Relaxed structures: Fe3Rh3AsP2

A uniaxial stress strained Fe3Rh3AsP2 along [010]. Positive strain is tensile. Indices refer to the conventional cell of the ordered crystal (Pm). The atoms and the rest of the lattice relaxed, so that the only stress is the imposed one.

Fe3Rh3AsP2 (Pm), +0.75% uniaxial strain along [010], spin-polarized, relaxed in PBE (VASP):
{"group": "Pm", "cell": {"a": 6.07, "b": 3.572, "c": 6.101, "beta": 117.26}, "sites": [["As", "1a", 0.6834, 0, 0.3595], ["Fe", "1a", 0.0159, 0, 0.7494], ["Fe", "1b", 0.0116, 0.5, 0.4206], ["Fe", "1b", 0.3571, 0.5, 0.9383], ["P", "1a", 0.331, 0, 0.6636], ["P", "1b", 0.0015, 0.5, 0.9979], ["Rh", "1a", 0.2537, 0, 0.2545], ["Rh", "1a", 0.735, 0, 0.0006], ["Rh", "1b", 0.6109, 0.5, 0.6158]]}

Fe3Rh3AsP2 (Pm), +1.5% uniaxial strain along [010], spin-polarized, relaxed in PBE (VASP):
{"group": "Pm", "cell": {"a": 6.05, "b": 3.599, "c": 6.071, "beta": 117.12}, "sites": [["As", "1a", 0.6822, 0, 0.3585], ["Fe", "1a", 0.0145, 0, 0.7468], ["Fe", "1b", 0.0088, 0.5, 0.417], ["Fe", "1b", 0.363, 0.5, 0.9469], ["P", "1a", 0.331, 0, 0.6658], ["P", "1b", 0.004, 0.5, 0.9955], ["Rh", "1a", 0.253, 0, 0.2552], ["Rh", "1a", 0.7355, 0, 0.9989], ["Rh", "1b", 0.6081, 0.5, 0.6155]]}

Fe3Rh3AsP2 (Pm), +2.25% uniaxial strain along [010], spin-polarized, relaxed in PBE (VASP):
{"group": "Pm", "cell": {"a": 6.036, "b": 3.625, "c": 6.05, "beta": 117.12}, "sites": [["As", "1a", 0.682, 0, 0.3584], ["Fe", "1a", 0.0142, 0, 0.7463], ["Fe", "1b", 0.0072, 0.5, 0.4141], ["Fe", "1b", 0.3649, 0.5, 0.9502], ["P", "1a", 0.331, 0, 0.667], ["P", "1b", 0.0049, 0.5, 0.995], ["Rh", "1a", 0.2528, 0, 0.2559], ["Rh", "1a", 0.7354, 0, 0.9978], ["Rh", "1b", 0.6076, 0.5, 0.6153]]}

Fe3Rh3AsP2 (Pm), +2.25% uniaxial strain along [010], other dimensions held, spin-polarized, relaxed in PBE (VASP):
{"group": "Pm", "cell": {"a": 6.089, "b": 3.625, "c": 6.125, "beta": 117.31}, "sites": [["As", "1a", 0.6859, 0, 0.3629], ["Fe", "1a", 0.0194, 0, 0.7542], ["Fe", "1b", 0.012, 0.5, 0.4209], ["Fe", "1b", 0.3387, 0.5, 0.9154], ["P", "1a", 0.3348, 0, 0.6641], ["P", "1b", 0.9999, 0.5, 0.0039], ["Rh", "1a", 0.2554, 0, 0.2572], ["Rh", "1a", 0.7361, 0, 0.0031], ["Rh", "1b", 0.6178, 0.5, 0.6183]]}
